Orthorhombic HfTiZr2Co2Si4 from first principles

This crystal was derived from HfZrCoSi2 (I-4m2; itself made from Co2ZrSi2 by substitution) by replacing 50% of the Hf by Ti in an ordered pattern.

We optimised the atoms and lattice with plane-wave r2SCAN in our DFT code, keeping the symmetry. For comparison we relaxed it with the hybrid HSE06 (our DFT code) and PBEsol (our DFT code).

Computing times, on virtual CPUs of a shared Intel Xeon server
Method | k-points | One run
r2SCAN (our DFT code) | 6×6×6 | 2.8 min on 2 CPUs
PBEsol (our DFT code) | 6×6×6 | 2.2 min on 2 CPUs
r2SCAN (our DFT code, second run) | 6×6×6 | 5.1 min on 4 CPUs
HSE06 (our DFT code) | 6×6×6 | 3.6 min on 12 CPUs
PBEsol+DMFT (w2dynamics) | 8×6×8 | not given
One run is the wall time to compute the 10-atom cell from scratch, at fixed geometry with those k-points, plus any analysis of its bands, orbitals and charges, which differs between methods. DMFT's k-points and times are for primitive cells, which can have fewer atoms, and one run covers its bands and all the iterations of its loop.

r2SCAN tends to overstate a metal's moments. HSE06 tends to make a metal's bands too wide and its moments too large, so a GGA is often nearer to measurement. Bulk HfTiZr2Co2Si4 was computed with parallel spins. At its relaxed geometry under PBEsol, the lower of two antiparallel starts ends within 15 meV per magnetic atom, so the true order is left open. That test may not hold for r2SCAN, which finds much larger moments.

Orthorhombic, C222 (No. 21), with a = 5.412 Å, b = 10.919 Å, c = 5.418 Å
Si 8l (0.243, 0.1445, 0.260)
Co 2c (0, 1/2, 1/2), 2a (0, 0, 0)
Zr 4k (1/4, 3/4, 0.247)
Ti 2d (0, 0, 1/2)
Hf 2b (0, 1/2, 0)

Property | Method and value
Formation energy (eV/atom) | r2SCAN gives −0.541, HSE06 gives −0.582, PBEsol gives −0.591
Spin moment per atom (μB) | r2SCAN gives 0.32, HSE06 gives 0.36, PBEsol gives 0.19
Volume per atom (Å³) | r2SCAN gives 16.01, HSE06 gives 16.24, PBEsol gives 15.56
Bulk modulus (GPa) | r2SCAN gives 145, PBEsol gives 154

It has no band gap in r2SCAN. It has none in HSE06 either. N12 in the program VASP disagrees on the formation energy, giving −0.782 eV/atom. Dynamical mean-field theory (PBEsol+DMFT in w2dynamics; U = 7.3 eV and J = 0.88 eV on Co d; U = 3.7 eV and J = 0.57 eV on Ti d) describes the paramagnet at 600 K. Such results depend on U and J. The paramagnet is a Fermi liquid. It has a mass enhancement of 1.4 and no large unscreened d moment.

At 0 K, PBEsol finds no imaginary vibration at the zone centre, though HSE06 finds it unstable, with imaginary vibration at the zone centre (down to 571i cm⁻¹). Its r2SCAN energy of mixing from HfZrCoSi2 and TiZrCoSi2 in the I-4m2 structure is +6 meV/atom.